Relaxed structures: Zr3Nb2Ge3

In Zr3Nb2Ge3, one Ge atom in 12 was replaced by Ga, In or Sn. All runs used one cell of 32 atoms, in which the atoms and the lattice relaxed.

Zr3Nb2Ge3 (P63/mcm), relaxed in HSE06:
{"group": "P6_3/mcm", "cell": {"a": 7.916, "c": 5.427}, "sites": [["Ge", "6g", 0, 0.3911, 0.75], ["Nb", "4d", "1/3", "2/3", 0], ["Zr", "6g", 0, 0.2564, 0.25]]}

Ga substituting for Ge in Zr3Nb2Ge3 (P63/mcm), 1 in 12, relaxed in r2SCAN:
{"group": "Amm2", "cell": {"a": 10.893, "b": 13.782, "c": 7.938}, "sites": [["Ga", "2b", 0.5, 0, 0.6062], ["Ge", "2a", 0, 0, 0.6091], ["Ge", "4c", 0.2521, 0, 0.3927], ["Ge", "4d", 0, 0.1953, 0.1952], ["Ge", "4e", 0.5, 0.1951, 0.1953], ["Ge", "8f", 0.2498, 0.1951, 0.8044], ["Nb", "8f", 0.1249, 0.1666, 0.4999], ["Nb", "8f", 0.375, 0.1675, 0.4999], ["Zr", "2a", 0, 0, 0.2567], ["Zr", "2b", 0.5, 0, 0.2543], ["Zr", "4c", 0.2494, 0, 0.7453], ["Zr", "4d", 0, 0.1287, 0.8713], ["Zr", "4e", 0.5, 0.1282, 0.8709], ["Zr", "8f", 0.2497, 0.1285, 0.1289]]}

Ga substituting for Ge in Zr3Nb2Ge3 (P63/mcm), 1 in 12, relaxed in PBEsol:
{"group": "Amm2", "cell": {"a": 10.79, "b": 13.67, "c": 7.871}, "sites": [["Ga", "2b", 0.5, 0, 0.605], ["Ge", "2a", 0, 0, 0.6074], ["Ge", "4c", 0.2521, 0, 0.3941], ["Ge", "4d", 0, 0.196, 0.1958], ["Ge", "4e", 0.5, 0.1958, 0.196], ["Ge", "8f", 0.2499, 0.1958, 0.8037], ["Nb", "8f", 0.1249, 0.1666, 0.4999], ["Nb", "8f", 0.375, 0.1675, 0.4999], ["Zr", "2a", 0, 0, 0.2548], ["Zr", "2b", 0.5, 0, 0.2523], ["Zr", "4c", 0.2491, 0, 0.7472], ["Zr", "4d", 0, 0.1279, 0.8719], ["Zr", "4e", 0.5, 0.1276, 0.8718], ["Zr", "8f", 0.2496, 0.1277, 0.1282]]}

Ga substituting for Ge in Zr3Nb2Ge3 (P63/mcm), 1 in 12, relaxed in HSE06:
{"group": "Amm2", "cell": {"a": 10.853, "b": 13.736, "c": 7.912}, "sites": [["Ga", "2b", 0.5, 0, 0.6058], ["Ge", "2a", 0, 0, 0.6085], ["Ge", "4c", 0.2521, 0, 0.3933], ["Ge", "4d", 0, 0.1955, 0.1955], ["Ge", "4e", 0.5, 0.1954, 0.1956], ["Ge", "8f", 0.2498, 0.1954, 0.8041], ["Nb", "8f", 0.125, 0.1667, 0.4999], ["Nb", "8f", 0.3749, 0.1677, 0.4998], ["Zr", "2a", 0, 0, 0.2562], ["Zr", "2b", 0.5, 0, 0.2538], ["Zr", "4c", 0.2492, 0, 0.7458], ["Zr", "4d", 0, 0.1284, 0.8715], ["Zr", "4e", 0.5, 0.1281, 0.8714], ["Zr", "8f", 0.2497, 0.1283, 0.1287]]}

In substituting for Ge in Zr3Nb2Ge3 (P63/mcm), 1 in 12, relaxed in r2SCAN:
{"group": "Amm2", "cell": {"a": 10.922, "b": 13.901, "c": 7.937}, "sites": [["Ge", "2a", 0, 0, 0.6078], ["Ge", "4c", 0.2528, 0, 0.3941], ["Ge", "4d", 0, 0.1948, 0.1945], ["Ge", "4e", 0.5, 0.195, 0.1969], ["Ge", "8f", 0.2493, 0.1942, 0.8043], ["In", "2b", 0.5, 0, 0.603], ["Nb", "8f", 0.1245, 0.1665, 0.4996], ["Nb", "8f", 0.3733, 0.1705, 0.4986], ["Zr", "2a", 0, 0, 0.2542], ["Zr", "2b", 0.5, 0, 0.2396], ["Zr", "4c", 0.2443, 0, 0.7509], ["Zr", "4d", 0, 0.1298, 0.8695], ["Zr", "4e", 0.5, 0.1321, 0.875], ["Zr", "8f", 0.2493, 0.1296, 0.1309]]}

In substituting for Ge in Zr3Nb2Ge3 (P63/mcm), 1 in 12, relaxed in PBEsol:
{"group": "Amm2", "cell": {"a": 10.82, "b": 13.794, "c": 7.867}, "sites": [["Ge", "2a", 0, 0, 0.6059], ["Ge", "4c", 0.2525, 0, 0.3956], ["Ge", "4d", 0, 0.1955, 0.195], ["Ge", "4e", 0.5, 0.1957, 0.1975], ["Ge", "8f", 0.2492, 0.1948, 0.8037], ["In", "2b", 0.5, 0, 0.602], ["Nb", "8f", 0.1245, 0.1664, 0.4996], ["Nb", "8f", 0.3734, 0.1704, 0.4987], ["Zr", "2a", 0, 0, 0.2515], ["Zr", "2b", 0.5, 0, 0.2372], ["Zr", "4c", 0.2443, 0, 0.7533], ["Zr", "4d", 0, 0.129, 0.8701], ["Zr", "4e", 0.5, 0.1315, 0.8756], ["Zr", "8f", 0.2494, 0.129, 0.1303]]}

In substituting for Ge in Zr3Nb2Ge3 (P63/mcm), 1 in 12, relaxed in HSE06:
{"group": "Amm2", "cell": {"a": 10.882, "b": 13.841, "c": 7.919}, "sites": [["Ge", "2a", 0, 0, 0.6074], ["Ge", "4c", 0.2524, 0, 0.3943], ["Ge", "4d", 0, 0.1952, 0.1949], ["Ge", "4e", 0.5, 0.1953, 0.1972], ["Ge", "8f", 0.2492, 0.1945, 0.8039], ["In", "2b", 0.5, 0, 0.6033], ["Nb", "8f", 0.1248, 0.1666, 0.4995], ["Nb", "8f", 0.3732, 0.1706, 0.4986], ["Zr", "2a", 0, 0, 0.2543], ["Zr", "2b", 0.5, 0, 0.2409], ["Zr", "4c", 0.2443, 0, 0.7504], ["Zr", "4d", 0, 0.1292, 0.8701], ["Zr", "4e", 0.5, 0.1318, 0.8755], ["Zr", "8f", 0.2495, 0.1292, 0.1304]]}

Sn substituting for Ge in Zr3Nb2Ge3 (P63/mcm), 1 in 12, relaxed in r2SCAN:
{"group": "Amm2", "cell": {"a": 10.927, "b": 13.915, "c": 7.927}, "sites": [["Ge", "2a", 0, 0, 0.6074], ["Ge", "4c", 0.2508, 0, 0.3932], ["Ge", "4d", 0, 0.1948, 0.1945], ["Ge", "4e", 0.5, 0.1951, 0.1967], ["Ge", "8f", 0.2492, 0.1943, 0.8048], ["Nb", "8f", 0.1246, 0.1663, 0.4997], ["Nb", "8f", 0.3733, 0.1698, 0.4986], ["Sn", "2b", 0.5, 0, 0.6043], ["Zr", "2a", 0, 0, 0.2523], ["Zr", "2b", 0.5, 0, 0.2381], ["Zr", "4c", 0.2447, 0, 0.7517], ["Zr", "4d", 0, 0.1298, 0.8694], ["Zr", "4e", 0.5, 0.1329, 0.875], ["Zr", "8f", 0.2498, 0.1299, 0.1312]]}

Sn substituting for Ge in Zr3Nb2Ge3 (P63/mcm), 1 in 12, relaxed in PBEsol:
{"group": "Amm2", "cell": {"a": 10.824, "b": 13.808, "c": 7.858}, "sites": [["Ge", "2a", 0, 0, 0.6055], ["Ge", "4c", 0.2506, 0, 0.3948], ["Ge", "4d", 0, 0.1955, 0.1951], ["Ge", "4e", 0.5, 0.1958, 0.1973], ["Ge", "8f", 0.2491, 0.195, 0.8042], ["Nb", "8f", 0.1246, 0.1663, 0.4997], ["Nb", "8f", 0.3733, 0.1698, 0.4986], ["Sn", "2b", 0.5, 0, 0.603], ["Zr", "2a", 0, 0, 0.2497], ["Zr", "2b", 0.5, 0, 0.2356], ["Zr", "4c", 0.2447, 0, 0.7542], ["Zr", "4d", 0, 0.1291, 0.8698], ["Zr", "4e", 0.5, 0.1323, 0.8757], ["Zr", "8f", 0.2499, 0.1293, 0.1306]]}

Sn substituting for Ge in Zr3Nb2Ge3 (P63/mcm), 1 in 12, relaxed in HSE06:
{"group": "Amm2", "cell": {"a": 10.886, "b": 13.852, "c": 7.91}, "sites": [["Ge", "2a", 0, 0, 0.6076], ["Ge", "4c", 0.2508, 0, 0.3931], ["Ge", "4d", 0, 0.195, 0.1948], ["Ge", "4e", 0.5, 0.1953, 0.197], ["Ge", "8f", 0.2495, 0.1946, 0.8045], ["Nb", "8f", 0.1247, 0.1664, 0.4997], ["Nb", "8f", 0.3733, 0.1698, 0.4986], ["Sn", "2b", 0.5, 0, 0.6044], ["Zr", "2a", 0, 0, 0.2532], ["Zr", "2b", 0.5, 0, 0.2393], ["Zr", "4c", 0.2446, 0, 0.7509], ["Zr", "4d", 0, 0.1295, 0.8698], ["Zr", "4e", 0.5, 0.1325, 0.8755], ["Zr", "8f", 0.2496, 0.1296, 0.1306]]}
